Relaxed structures: AuSb2

In AuSb2, one Au atom in 8 was replaced by Li, Ag or Pt. All runs used one cell of 24 atoms, in which the atoms and the lattice relaxed.

AuSb2 (Pa-3), relaxed in PBE (CP2K):
{"group": "Pa-3", "cell": {"a": 6.823}, "sites": [["Au", "4a", 0, 0, 0], ["Sb", "8c", 0.1238, 0.6238, 0.8762]]}

Li substituting for Au in AuSb2 (Pa-3), 1 in 8, relaxed in r2SCAN (our DFT code):
{"group": "R-3", "cell": {"a": 9.558, "c": 23.001}, "sites": [["Au", "3b", 0, 0, 0.5], ["Au", "9d", 0, 0.5, 0.5], ["Au", "9e", 0, 0.5, 0], ["Li", "3a", 0, 0, 0], ["Sb", "6c", 0, 0, 0.1864], ["Sb", "6c", 0, 0, 0.3113], ["Sb", "18f", 0.0028, 0.252, 0.9396], ["Sb", "18f", 0.0108, 0.7559, 0.5633]]}

Li substituting for Au in AuSb2 (Pa-3), 1 in 8, relaxed in LDA (our DFT code):
{"group": "R-3", "cell": {"a": 9.394, "c": 22.559}, "sites": [["Au", "3b", 0, 0, 0.5], ["Au", "9d", 0, 0.5, 0.5], ["Au", "9e", 0, 0.5, 0], ["Li", "3a", 0, 0, 0], ["Sb", "6c", 0, 0, 0.1854], ["Sb", "6c", 0, 0, 0.3121], ["Sb", "18f", 0.0059, 0.2508, 0.9407], ["Sb", "18f", 0.0096, 0.7549, 0.5631]]}

Ag substituting for Au in AuSb2 (Pa-3), 1 in 8, relaxed in r2SCAN (our DFT code):
{"group": "R-3", "cell": {"a": 9.543, "c": 23.292}, "sites": [["Ag", "3a", 0, 0, 0], ["Au", "3b", 0, 0, 0.5], ["Au", "9d", 0, 0.5, 0.5], ["Au", "9e", 0, 0.5, 0], ["Sb", "6c", 0, 0, 0.1878], ["Sb", "6c", 0, 0, 0.3116], ["Sb", "18f", 0.0007, 0.7483, 0.0628], ["Sb", "18f", 0.0045, 0.7526, 0.5629]]}

Ag substituting for Au in AuSb2 (Pa-3), 1 in 8, relaxed in LDA (our DFT code):
{"group": "R-3", "cell": {"a": 9.376, "c": 22.908}, "sites": [["Ag", "3a", 0, 0, 0], ["Au", "3b", 0, 0, 0.5], ["Au", "9d", 0, 0.5, 0.5], ["Au", "9e", 0, 0.5, 0], ["Sb", "6c", 0, 0, 0.1872], ["Sb", "6c", 0, 0, 0.3124], ["Sb", "18f", 0.0017, 0.2516, 0.9378], ["Sb", "18f", 0.0024, 0.7514, 0.5627]]}

Pt substituting for Au in AuSb2 (Pa-3), 1 in 8, relaxed in r2SCAN (our DFT code):
{"group": "R-3", "cell": {"a": 9.483, "c": 23.252}, "sites": [["Au", "3a", 0, 0, 0], ["Au", "9d", 0, 0.5, 0.5], ["Au", "9e", 0, 0.5, 0], ["Pt", "3b", 0, 0, 0.5], ["Sb", "6c", 0, 0, 0.1883], ["Sb", "6c", 0, 0, 0.3117], ["Sb", "18f", 0.0011, 0.2507, 0.0628], ["Sb", "18f", 0.0032, 0.2449, 0.5615]]}

Pt substituting for Au in AuSb2 (Pa-3), 1 in 8, relaxed in LDA (our DFT code):
{"group": "R-3", "cell": {"a": 9.333, "c": 22.865}, "sites": [["Au", "3a", 0, 0, 0], ["Au", "9d", 0, 0.5, 0.5], ["Au", "9e", 0, 0.5, 0], ["Pt", "3b", 0, 0, 0.5], ["Sb", "6c", 0, 0, 0.1875], ["Sb", "6c", 0, 0, 0.3126], ["Sb", "18f", 0.0009, 0.7503, 0.9375], ["Sb", "18f", 0.0012, 0.2446, 0.5614]]}

Pt substituting for Au in AuSb2 (Pa-3), 1 in 8, relaxed in PBE (CP2K):
{"group": "R-3", "cell": {"a": 9.608, "c": 23.557}, "sites": [["Au", "3a", 0, 0, 0], ["Au", "9d", 0, 0.5, 0.5], ["Au", "9e", 0, 0.5, 0], ["Pt", "3b", 0, 0, 0.5], ["Sb", "6c", 0, 0, 0.188], ["Sb", "6c", 0, 0, 0.3118], ["Sb", "18f", 0.0006, 0.2504, 0.0627], ["Sb", "18f", 0.0025, 0.2448, 0.5615]]}
